Relaxed structures: SrCa8Pd6

One point defect at a time was put into SrCa8Pd6: Pd vacancy; Ca-on-Pd antisite; Sr interstitial. The perfect cell has 30 atoms. Its lattice was held, and the atoms relaxed.

A neutral Pd vacancy in SrCa8Pd6 (R-3), 30-atom cell, relaxed in r2SCAN:
29
Lattice="4.3475 7.5302 0 4.3475 -7.5302 0 0 -5.0201 -12.1647" pbc="T T T"
Ca 4.352 -7.532 -11.942
Pd 2.97 -5.014 -11.199
Pd 7.205 -2.449 -11.181
Pd 2.866 -0.063 -11.174
Ca 5.809 -4.929 -10.143
Ca 1.499 -2.576 -10.137
Ca 5.73 -0.018 -10.124
Ca 2.818 0.017 -8.188
Ca 2.95 -5.059 -8.113
Ca 7.257 -2.466 -8.116
Pd 5.798 -5.001 -7.059
Pd 1.376 -2.557 -7.059
Pd 5.87 0.051 -7.055
Ca 4.344 2.464 -6.243
Ca 4.396 -7.559 -6.118
Sr 4.281 -2.398 -5.973
Pd 2.919 -5.034 -5.12
Pd 7.241 -2.526 -5.117
Ca 5.837 -5.036 -4.069
Ca 1.185 -2.738 -3.996
Ca 6.052 0.147 -4
Ca 3.021 -4.853 -1.996
Ca 7.038 -2.519 -2
Ca 2.986 -0.155 -1.995
Pd 5.856 -5.008 -0.99
Pd 1.473 -2.563 -0.972
Pd 5.732 0.018 -0.98
Sr 4.339 -7.54 -0.085
Ca 4.356 2.522 -0.115

A neutral Sr interstitial in SrCa8Pd6 (R-3), 30-atom cell, relaxed in r2SCAN:
{"group": "R-3", "cell": {"a": 8.695, "c": 36.494}, "sites": [["Ca", "6c", 0, 0, 0.0961], ["Ca", "6c", 0, 0, 0.4334], ["Ca", "18f", 0.001, 0.2736, 0.3641], ["Ca", "18f", 0.0121, 0.2997, 0.1935], ["Pd", "18f", 0.0064, 0.3262, 0.1111], ["Pd", "18f", 0.0123, 0.31, 0.945], ["Sr", "3a", 0, 0, 0], ["Sr", "6c", 0, 0, 0.2621]]}
